Relaxed structures: ScRhTe

In ScRhTe, one Rh atom in 8 was replaced by Co, Ru or Pd. All runs used one cell of 24 atoms, in which the atoms and the lattice relaxed.

ScRhTe (F-43m), relaxed in r2SCAN+rVV10:
{"group": "F-43m", "cell": {"a": 6.254}, "sites": [["Rh", "4d", 0.25, 0.25, 0.75], ["Sc", "4a", 0, 0, 0], ["Te", "4b", 0, 0, 0.5]]}

Co substituting for Rh in ScRhTe (F-43m), 1 in 8, relaxed in r2SCAN:
{"group": "F-43m", "cell": {"a": 12.493}, "sites": [["Co", "4d", 0.25, 0.25, 0.75], ["Rh", "4c", 0.25, 0.25, 0.25], ["Rh", "24f", 0, 0, 0.2489], ["Sc", "16e", 0.1245, 0.1245, 0.1245], ["Sc", "16e", 0.1264, 0.1264, 0.6264], ["Te", "16e", 0.1249, 0.1249, 0.3751], ["Te", "16e", 0.1287, 0.1287, 0.8713]]}

Co substituting for Rh in ScRhTe (F-43m), 1 in 8, relaxed in PBEsol:
{"group": "F-43m", "cell": {"a": 12.397}, "sites": [["Co", "4d", 0.25, 0.25, 0.75], ["Rh", "4c", 0.25, 0.25, 0.25], ["Rh", "24f", 0, 0, 0.2491], ["Sc", "16e", 0.1246, 0.1246, 0.1246], ["Sc", "16e", 0.1265, 0.1265, 0.6265], ["Te", "16e", 0.1249, 0.1249, 0.3751], ["Te", "16e", 0.1285, 0.1285, 0.8715]]}

Co substituting for Rh in ScRhTe (F-43m), 1 in 8, relaxed in r2SCAN+rVV10:
{"group": "F-43m", "cell": {"a": 12.45}, "sites": [["Co", "4d", 0.25, 0.25, 0.75], ["Rh", "4c", 0.25, 0.25, 0.25], ["Rh", "24f", 0, 0, 0.2489], ["Sc", "16e", 0.1245, 0.1245, 0.1245], ["Sc", "16e", 0.1264, 0.1264, 0.6264], ["Te", "16e", 0.1249, 0.1249, 0.3751], ["Te", "16e", 0.1287, 0.1287, 0.8713]]}

Ru substituting for Rh in ScRhTe (F-43m), 1 in 8, relaxed in r2SCAN:
{"group": "F-43m", "cell": {"a": 12.551}, "sites": [["Rh", "4c", 0.25, 0.25, 0.25], ["Rh", "24f", 0, 0, 0.2487], ["Ru", "4d", 0.25, 0.25, 0.75], ["Sc", "16e", 0.1245, 0.1245, 0.1245], ["Sc", "16e", 0.1255, 0.1255, 0.6255], ["Te", "16e", 0.1249, 0.1249, 0.3751], ["Te", "16e", 0.1261, 0.1261, 0.8739]]}

Ru substituting for Rh in ScRhTe (F-43m), 1 in 8, relaxed in PBEsol:
{"group": "F-43m", "cell": {"a": 12.457}, "sites": [["Rh", "4c", 0.25, 0.25, 0.25], ["Rh", "24f", 0, 0, 0.2489], ["Ru", "4d", 0.25, 0.25, 0.75], ["Sc", "16e", 0.1246, 0.1246, 0.1246], ["Sc", "16e", 0.1254, 0.1254, 0.6254], ["Te", "16e", 0.1249, 0.1249, 0.3751], ["Te", "16e", 0.126, 0.126, 0.874]]}

Ru substituting for Rh in ScRhTe (F-43m), 1 in 8, relaxed in r2SCAN+rVV10:
{"group": "F-43m", "cell": {"a": 12.508}, "sites": [["Rh", "4c", 0.25, 0.25, 0.25], ["Rh", "24f", 0, 0, 0.2488], ["Ru", "4d", 0.25, 0.25, 0.75], ["Sc", "16e", 0.1246, 0.1246, 0.1246], ["Sc", "16e", 0.1254, 0.1254, 0.6254], ["Te", "16e", 0.1249, 0.1249, 0.3751], ["Te", "16e", 0.1261, 0.1261, 0.8739]]}

Pd substituting for Rh in ScRhTe (F-43m), 1 in 8, relaxed in r2SCAN:
{"group": "F-43m", "cell": {"a": 12.591}, "sites": [["Pd", "4d", 0.25, 0.25, 0.75], ["Rh", "4c", 0.25, 0.25, 0.25], ["Rh", "24f", 0, 0, 0.2515], ["Sc", "16e", 0.1229, 0.1229, 0.6229], ["Sc", "16e", 0.1255, 0.1255, 0.1255], ["Te", "16e", 0.1237, 0.1237, 0.8763], ["Te", "16e", 0.1255, 0.1255, 0.3745]]}

Pd substituting for Rh in ScRhTe (F-43m), 1 in 8, relaxed in PBEsol:
{"group": "F-43m", "cell": {"a": 12.496}, "sites": [["Pd", "4d", 0.25, 0.25, 0.75], ["Rh", "4c", 0.25, 0.25, 0.25], ["Rh", "24f", 0, 0, 0.2512], ["Sc", "16e", 0.1231, 0.1231, 0.6231], ["Sc", "16e", 0.1255, 0.1255, 0.1255], ["Te", "16e", 0.1236, 0.1236, 0.8764], ["Te", "16e", 0.1254, 0.1254, 0.3746]]}

Pd substituting for Rh in ScRhTe (F-43m), 1 in 8, relaxed in r2SCAN+rVV10:
{"group": "F-43m", "cell": {"a": 12.546}, "sites": [["Pd", "4d", 0.25, 0.25, 0.75], ["Rh", "4c", 0.25, 0.25, 0.25], ["Rh", "24f", 0, 0, 0.2513], ["Sc", "16e", 0.123, 0.123, 0.623], ["Sc", "16e", 0.1255, 0.1255, 0.1255], ["Te", "16e", 0.1237, 0.1237, 0.8763], ["Te", "16e", 0.1255, 0.1255, 0.3745]]}
